Relaxed structures: Mg8SiGe3

In Mg8SiGe3, one Ge atom in 6 was replaced by P, Sb or Bi. All runs used one cell of 24 atoms, in which the atoms and the lattice relaxed.

Mg8SiGe3 (Pm-3m), relaxed in BEEF-vdW (VASP):
{"group": "Pm-3m", "cell": {"a": 6.41}, "sites": [["Ge", "3c", 0, 0.5, 0.5], ["Mg", "8g", 0.2492, 0.2492, 0.2492], ["Si", "1a", 0, 0, 0]]}

Mg8SiGe3 (Pm-3m), relaxed in HSE06 (VASP):
{"group": "Pm-3m", "cell": {"a": 6.362}, "sites": [["Ge", "3c", 0, 0.5, 0.5], ["Mg", "8g", 0.2494, 0.2494, 0.2494], ["Si", "1a", 0, 0, 0]]}

P substituting for Ge in Mg8SiGe3 (Pm-3m), 1 in 6, relaxed in r2SCAN (VASP):
{"group": "I4/mmm", "cell": {"a": 8.936, "c": 12.637}, "sites": [["Ge", "2a", 0, 0, 0], ["Ge", "8f", 0.25, 0.25, 0.25], ["Mg", "16n", 0, 0.2492, 0.1241], ["Mg", "16n", 0, 0.2536, 0.3738], ["P", "2b", 0, 0, 0.5], ["Si", "4c", 0, 0.5, 0]]}

P substituting for Ge in Mg8SiGe3 (Pm-3m), 1 in 6, relaxed in PBEsol (VASP):
{"group": "I4/mmm", "cell": {"a": 8.937, "c": 12.638}, "sites": [["Ge", "2a", 0, 0, 0], ["Ge", "8f", 0.25, 0.25, 0.25], ["Mg", "16n", 0, 0.2493, 0.1241], ["Mg", "16n", 0, 0.2532, 0.374], ["P", "2b", 0, 0, 0.5], ["Si", "4c", 0, 0.5, 0]]}

P substituting for Ge in Mg8SiGe3 (Pm-3m), 1 in 6, relaxed in BEEF-vdW (VASP):
{"group": "I4/mmm", "cell": {"a": 9.02, "c": 12.761}, "sites": [["Ge", "2b", 0, 0, 0.5], ["Ge", "8f", 0.25, 0.25, 0.25], ["Mg", "16n", 0, 0.2501, 0.3762], ["Mg", "16n", 0, 0.2537, 0.1255], ["P", "2a", 0, 0, 0], ["Si", "4c", 0, 0.5, 0]]}

P substituting for Ge in Mg8SiGe3 (Pm-3m), 1 in 6, relaxed in HSE06 (VASP):
{"group": "I4/mmm", "cell": {"a": 8.965, "c": 12.638}, "sites": [["Ge", "2a", 0, 0, 0], ["Ge", "8f", 0.25, 0.25, 0.25], ["Mg", "16n", 0, 0.2494, 0.1239], ["Mg", "16n", 0, 0.2536, 0.3741], ["P", "2b", 0, 0, 0.5], ["Si", "4c", 0, 0.5, 0]]}

Sb substituting for Ge in Mg8SiGe3 (Pm-3m), 1 in 6, relaxed in r2SCAN (VASP):
{"group": "I4/mmm", "cell": {"a": 9.043, "c": 12.792}, "sites": [["Ge", "2b", 0, 0, 0.5], ["Ge", "8f", 0.25, 0.25, 0.25], ["Mg", "16n", 0, 0.2477, 0.3769], ["Mg", "16n", 0, 0.2634, 0.131], ["Sb", "2a", 0, 0, 0], ["Si", "4c", 0, 0.5, 0]]}

Sb substituting for Ge in Mg8SiGe3 (Pm-3m), 1 in 6, relaxed in PBEsol (VASP):
{"group": "I4/mmm", "cell": {"a": 9.044, "c": 12.793}, "sites": [["Ge", "2b", 0, 0, 0.5], ["Ge", "8f", 0.25, 0.25, 0.25], ["Mg", "16n", 0, 0.2478, 0.3769], ["Mg", "16n", 0, 0.2633, 0.1308], ["Sb", "2a", 0, 0, 0], ["Si", "4c", 0, 0.5, 0]]}

Sb substituting for Ge in Mg8SiGe3 (Pm-3m), 1 in 6, relaxed in BEEF-vdW (VASP):
{"group": "I4/mmm", "cell": {"a": 9.134, "c": 12.921}, "sites": [["Ge", "2b", 0, 0, 0.5], ["Ge", "8f", 0.25, 0.25, 0.25], ["Mg", "16n", 0, 0.2485, 0.377], ["Mg", "16n", 0, 0.2642, 0.1306], ["Sb", "2a", 0, 0, 0], ["Si", "4c", 0, 0.5, 0]]}

Sb substituting for Ge in Mg8SiGe3 (Pm-3m), 1 in 6, relaxed in HSE06 (VASP):
{"group": "I4/mmm", "cell": {"a": 9.06, "c": 12.819}, "sites": [["Ge", "2b", 0, 0, 0.5], ["Ge", "8f", 0.25, 0.25, 0.25], ["Mg", "16n", 0, 0.248, 0.3769], ["Mg", "16n", 0, 0.2634, 0.1307], ["Sb", "2a", 0, 0, 0], ["Si", "4c", 0, 0.5, 0]]}

Bi substituting for Ge in Mg8SiGe3 (Pm-3m), 1 in 6, relaxed in r2SCAN (VASP):
{"group": "I4/mmm", "cell": {"a": 9.065, "c": 12.825}, "sites": [["Bi", "2a", 0, 0, 0], ["Ge", "2b", 0, 0, 0.5], ["Ge", "8f", 0.25, 0.25, 0.25], ["Mg", "16n", 0, 0.2474, 0.377], ["Mg", "16n", 0, 0.2654, 0.132], ["Si", "4c", 0, 0.5, 0]]}

Bi substituting for Ge in Mg8SiGe3 (Pm-3m), 1 in 6, relaxed in PBEsol (VASP):
{"group": "I4/mmm", "cell": {"a": 9.07, "c": 12.829}, "sites": [["Bi", "2a", 0, 0, 0], ["Ge", "2b", 0, 0, 0.5], ["Ge", "8f", 0.25, 0.25, 0.25], ["Mg", "16n", 0, 0.2475, 0.377], ["Mg", "16n", 0, 0.2655, 0.1319], ["Si", "4c", 0, 0.5, 0]]}

Bi substituting for Ge in Mg8SiGe3 (Pm-3m), 1 in 6, relaxed in BEEF-vdW (VASP):
{"group": "I4/mmm", "cell": {"a": 9.161, "c": 12.972}, "sites": [["Bi", "2a", 0, 0, 0], ["Ge", "2b", 0, 0, 0.5], ["Ge", "8f", 0.25, 0.25, 0.25], ["Mg", "16n", 0, 0.2483, 0.3772], ["Mg", "16n", 0, 0.267, 0.1319], ["Si", "4c", 0, 0.5, 0]]}

Bi substituting for Ge in Mg8SiGe3 (Pm-3m), 1 in 6, relaxed in HSE06 (VASP):
{"group": "I4/mmm", "cell": {"a": 9.081, "c": 12.846}, "sites": [["Bi", "2a", 0, 0, 0], ["Ge", "2b", 0, 0, 0.5], ["Ge", "8f", 0.25, 0.25, 0.25], ["Mg", "16n", 0, 0.2476, 0.3771], ["Mg", "16n", 0, 0.2655, 0.1317], ["Si", "4c", 0, 0.5, 0]]}
